Relaxed structures: Hf3NbO8

In Hf3NbO8, every Hf atom was replaced by Si, Ti or Ge. Each began in the structure of Hf3NbO8, and the atoms and the lattice relaxed within its symmetry.

Hf3NbO8 (P-4m2), relaxed in PBEsol (VASP):
{"group": "P-4m2", "cell": {"a": 3.548, "c": 10.17}, "sites": [["Hf", "1b", 0.5, 0.5, 0], ["Hf", "2e", 0, 0, 0.2521], ["Nb", "1c", 0.5, 0.5, 0.5], ["O", "2g", 0, 0.5, 0.1025], ["O", "2g", 0, 0.5, 0.3547], ["O", "2g", 0, 0.5, 0.5986], ["O", "2g", 0, 0.5, 0.8503]]}

Ge3NbO8 (P-4m2), held on the lattice of Hf3NbO8, relaxed in PBEsol (VASP):
{"group": "P-4m2", "cell": {"a": 3.548, "c": 10.169}, "sites": [["Ge", "1b", 0.5, 0.5, 0], ["Ge", "2e", 0, 0, 0.2361], ["Nb", "1c", 0.5, 0.5, 0.5], ["O", "2g", 0, 0.5, 0.0815], ["O", "2g", 0, 0.5, 0.3333], ["O", "2g", 0, 0.5, 0.5773], ["O", "2g", 0, 0.5, 0.8293]]}
